Triclinic HfSe2Cl2 from first principles

This crystal was modelled from ZrSe2Cl2 (P-1) by replacing Zr by Hf.

Structure relaxed by r2SCAN+D3(BJ) in our DFT code. Relaxed separately: the hybrid HSE06+D3 (VASP) and rVV10 (our DFT code).

Computing times, on virtual CPUs of a shared Intel Xeon server
Method | k-points | One run
r2SCAN+D3(BJ) (our DFT code) | 5×5×4 | 3.1 min on 1 CPU
r2SCAN+D3(BJ) (VASP) | 5×5×4 | not given
rVV10 (our DFT code) | 5×5×4 | 2 min on 1 CPU
GLLB-SC (GPAW) | 5×5×4 | not given
HLE17 (VASP) | 5×5×4 | not given
HSE06+D3 (VASP) | 2×2×2 | not given
HISS+SOC (our DFT code) | 3×3×3 | 6 min on 6 CPUs
One run is the wall time to compute the 10-atom cell from scratch, at fixed geometry with those k-points, plus any analysis of its bands, orbitals and charges, which differs between methods. Semilocal runs correct the energies, forces and stresses of HSE06+D3 (VASP) for a coarse k-mesh, and a single run's time leaves them out.

HSE06+D3 (VASP): In tests on layered crystals, this functional mostly had a layer's own lattice within 1%, but put the layers 2 to 3% too far apart. The HSE06+D3 k-mesh is coarse, which can put its gap about 0.1 eV off.

The crystal is triclinic (P-1). Its primitive cell in fractional coordinates:
a, b, c = 6.425, 6.868, 7.158 Å; α, β, γ = 69.18°, 67.81°, 61.94°
Cl 0.1688 0.9862 0.7728
Cl 0.8312 0.0138 0.2272
Cl 0.4009 0.8793 0.2272
Cl 0.5991 0.1207 0.7728
Se 0.0982 0.5788 0.6706
Se 0.9018 0.4212 0.3294
Se 0.2622 0.4694 0.1246
Se 0.7378 0.5306 0.8754
Hf 0.1429 0.212 0.9998
Hf 0.8571 0.788 0.0002

Hf has 4 Cl at 2.53 to 2.65 and 4 Se at 2.71 to 2.76 Å.

At 0 K, r2SCAN+D3(BJ) finds no imaginary vibration at the zone centre.

Property | Method and value
Band gap (eV) | r2SCAN+D3(BJ) gives 1.73, HSE06+D3 gives 2.39, rVV10 gives 1.29
Formation energy (eV/atom) | r2SCAN+D3(BJ) gives −1.525, rVV10 gives −1.364
Volume per atom (Å³) | r2SCAN+D3(BJ) gives 25.19, HSE06+D3 gives 25.60, rVV10 gives 25.53
Bulk modulus (GPa) | rVV10 gives 28
Harmonic-mean electron mass (m_e) | r2SCAN+D3(BJ) gives 1.038, rVV10 gives 0.906
Harmonic-mean hole mass (m_e) | rVV10 gives 1.91

In r2SCAN+D3(BJ) the gap is indirect; the valence edge is mainly Se p; the conduction edge is mainly Se p and Hf d. The machine-learned potential PET-OMAD-S+D3(BJ) disagrees on the volume per atom, giving 22.89 Å³.